Relaxed structures: CB4Cl6O

Hydrostatic pressure was applied to CB4Cl6O. The atoms and the lattice relaxed at each pressure.

CB4Cl6O (R3m), relaxed in HSE06+D3 (VASP):
{"group": "R3m", "cell": {"a": 11.22, "c": 7.609}, "sites": [["B", "3a", 0, 0, 0.9989], ["B", "9b", 0.0839, 0.1679, 0.9324], ["C", "3a", 0, 0, 0.1965], ["Cl", "9b", 0.0298, 0.5149, 0.7501], ["Cl", "9b", 0.106, 0.2121, 0.7109], ["O", "3a", 0, 0, 0.3452]]}

CB4Cl6O (R3m), relaxed in rev-vdW-DF2 (VASP):
{"group": "R3m", "cell": {"a": 10.829, "c": 7.447}, "sites": [["B", "3a", 0, 0, 0.0005], ["B", "9b", 0.087, 0.1739, 0.9314], ["C", "3a", 0, 0, 0.2018], ["Cl", "9b", 0.0178, 0.5089, 0.7532], ["Cl", "9b", 0.1093, 0.2186, 0.703], ["O", "3a", 0, 0, 0.3556]]}

CB4Cl6O (R3m), relaxed in r2SCAN+D3(BJ) (VASP):
{"group": "R3m", "cell": {"a": 10.85, "c": 7.441}, "sites": [["B", "3a", 0, 0, 0.0003], ["B", "9b", 0.0866, 0.1732, 0.9316], ["C", "3a", 0, 0, 0.2015], ["Cl", "9b", 0.0193, 0.5096, 0.7527], ["Cl", "9b", 0.1088, 0.2175, 0.7038], ["O", "3a", 0, 0, 0.3544]]}

CB4Cl6O (R3m), at 0.5 GPa, relaxed in HSE06+D3 (VASP):
{"group": "R3m", "cell": {"a": 10.973, "c": 7.436}, "sites": [["B", "3a", 0, 0, 0.9989], ["B", "9b", 0.0857, 0.1714, 0.9314], ["C", "3a", 0, 0, 0.2008], ["Cl", "9b", 0.0238, 0.5119, 0.7531], ["Cl", "9b", 0.1084, 0.2168, 0.7049], ["O", "3a", 0, 0, 0.3529]]}

CB4Cl6O (R3m), at 0.5 GPa, relaxed in rev-vdW-DF2 (VASP):
{"group": "R3m", "cell": {"a": 10.679, "c": 7.34}, "sites": [["B", "3a", 0, 0, 0.0002], ["B", "9b", 0.0881, 0.1761, 0.9307], ["C", "3a", 0, 0, 0.2041], ["Cl", "9b", 0.0143, 0.5072, 0.7554], ["Cl", "9b", 0.111, 0.2219, 0.6992], ["O", "3a", 0, 0, 0.3601]]}

CB4Cl6O (R3m), at 0.5 GPa, relaxed in r2SCAN+D3(BJ) (VASP):
{"group": "R3m", "cell": {"a": 10.696, "c": 7.336}, "sites": [["B", "3a", 0, 0, 0.0002], ["B", "9b", 0.0877, 0.1754, 0.9309], ["C", "3a", 0, 0, 0.2039], ["Cl", "9b", 0.0156, 0.5078, 0.7548], ["Cl", "9b", 0.1104, 0.2207, 0.7002], ["O", "3a", 0, 0, 0.3589]]}

CB4Cl6O (R3m), at 1 GPa, relaxed in HSE06+D3 (VASP):
{"group": "R3m", "cell": {"a": 10.811, "c": 7.326}, "sites": [["B", "3a", 0, 0, 0.9987], ["B", "9b", 0.0869, 0.1737, 0.9308], ["C", "3a", 0, 0, 0.2032], ["Cl", "9b", 0.02, 0.51, 0.7552], ["Cl", "9b", 0.11, 0.2201, 0.7011], ["O", "3a", 0, 0, 0.3575]]}

CB4Cl6O (R3m), at 1 GPa, relaxed in rev-vdW-DF2 (VASP):
{"group": "R3m", "cell": {"a": 10.569, "c": 7.258}, "sites": [["B", "3a", 0, 0, 0.9997], ["B", "9b", 0.0889, 0.1777, 0.9302], ["C", "3a", 0, 0, 0.2057], ["Cl", "9b", 0.012, 0.506, 0.7574], ["Cl", "9b", 0.1088, 0.5544, 0.3631], ["O", "3a", 0, 0, 0.3634]]}

CB4Cl6O (R3m), at 1 GPa, relaxed in r2SCAN+D3(BJ) (VASP):
{"group": "R3m", "cell": {"a": 10.585, "c": 7.258}, "sites": [["B", "3a", 0, 0, 0.9998], ["B", "9b", 0.0885, 0.177, 0.9304], ["C", "3a", 0, 0, 0.2055], ["Cl", "9b", 0.0132, 0.5066, 0.7565], ["Cl", "9b", 0.1101, 0.5551, 0.3642], ["O", "3a", 0, 0, 0.3621]]}

CB4Cl6O (R3m), at 1.5 GPa, relaxed in HSE06+D3 (VASP):
{"group": "R3m", "cell": {"a": 10.69, "c": 7.243}, "sites": [["B", "3a", 0, 0, 0.9984], ["B", "9b", 0.0877, 0.1754, 0.9302], ["C", "3a", 0, 0, 0.205], ["Cl", "9b", 0.0172, 0.5086, 0.757], ["Cl", "9b", 0.1106, 0.5553, 0.3649], ["O", "3a", 0, 0, 0.361]]}

CB4Cl6O (R3m), at 1.5 GPa, relaxed in rev-vdW-DF2 (VASP):
{"group": "R3m", "cell": {"a": 10.483, "c": 7.191}, "sites": [["B", "3a", 0, 0, 0.9993], ["B", "9b", 0.0895, 0.179, 0.9297], ["C", "3a", 0, 0, 0.2069], ["Cl", "9b", 0.0103, 0.5051, 0.759], ["Cl", "9b", 0.1066, 0.5533, 0.3607], ["O", "3a", 0, 0, 0.366]]}

CB4Cl6O (R3m), at 1.5 GPa, relaxed in r2SCAN+D3(BJ) (VASP):
{"group": "R3m", "cell": {"a": 10.498, "c": 7.193}, "sites": [["B", "3a", 0, 0, 0.9994], ["B", "9b", 0.0891, 0.1783, 0.93], ["C", "3a", 0, 0, 0.2067], ["Cl", "9b", 0.0114, 0.5057, 0.758], ["Cl", "9b", 0.1081, 0.554, 0.3619], ["O", "3a", 0, 0, 0.3647]]}
